Relaxed structures: Sc4AsBi3

In Sc4AsBi3, a fraction x of the As atoms was replaced by P. Every composition used one cell of 16 atoms with 2 of these sites, and the atoms and the lattice relaxed.

Sc4AsBi3 (Cmmm), relaxed in r2SCAN (VASP):
{"group": "Cmmm", "cell": {"a": 8.363, "b": 11.767, "c": 4.139}, "sites": [["As", "2d", 0, 0, 0.5], ["Bi", "2c", 0, 0.5, 0.5], ["Bi", "4e", 0.25, 0.25, 0], ["Sc", "4g", 0.2315, 0, 0], ["Sc", "4j", 0, 0.2394, 0.5]]}

Sc4AsBi3 (Cmmm), relaxed in PBEsol (VASP):
{"group": "Cmmm", "cell": {"a": 8.26, "b": 11.627, "c": 4.09}, "sites": [["As", "2d", 0, 0, 0.5], ["Bi", "2c", 0, 0.5, 0.5], ["Bi", "4e", 0.25, 0.25, 0], ["Sc", "4g", 0.23, 0, 0], ["Sc", "4j", 0, 0.2387, 0.5]]}

Sc8AsPBi6 (Immm), relaxed in PBEsol (VASP):
{"group": "Immm", "cell": {"a": 8.135, "b": 8.248, "c": 11.59}, "sites": [["As", "2b", 0, 0.5, 0.5], ["Bi", "2c", 0, 0, 0.5], ["Bi", "2d", 0, 0.5, 0], ["Bi", "8k", 0.25, 0.25, 0.25], ["P", "2a", 0, 0, 0], ["Sc", "4i", 0, 0, 0.2343], ["Sc", "4j", 0, 0.5, 0.2615], ["Sc", "8n", 0.2462, 0.2266, 0]]}

Sc4PBi3 (Cmmm), relaxed in r2SCAN (VASP):
{"group": "Cmmm", "cell": {"a": 8.326, "b": 11.69, "c": 4.101}, "sites": [["Bi", "2c", 0, 0.5, 0.5], ["Bi", "4e", 0.25, 0.25, 0], ["P", "2d", 0, 0, 0.5], ["Sc", "4g", 0.2259, 0, 0], ["Sc", "4j", 0, 0.2351, 0.5]]}

Sc4PBi3 (Cmmm), relaxed in PBEsol (VASP):
{"group": "Cmmm", "cell": {"a": 8.25, "b": 11.555, "c": 4.036}, "sites": [["Bi", "2c", 0, 0.5, 0.5], ["Bi", "4e", 0.25, 0.25, 0], ["P", "2d", 0, 0, 0.5], ["Sc", "4g", 0.2229, 0, 0], ["Sc", "4j", 0, 0.234, 0.5]]}
